Relaxed structures: BaO

In BaO, every Ba atom was replaced by Mg, Ca or Sr. Each began in the structure of BaO, and the atoms and the lattice relaxed within its symmetry.

SrO (Fm-3m), held on the lattice of BaO, relaxed in PBE (VASP):
{"group": "Fm-3m", "cell": {"a": 5.615}, "sites": [["O", "4b", 0, 0, 0.5], ["Sr", "4a", 0, 0, 0]]}
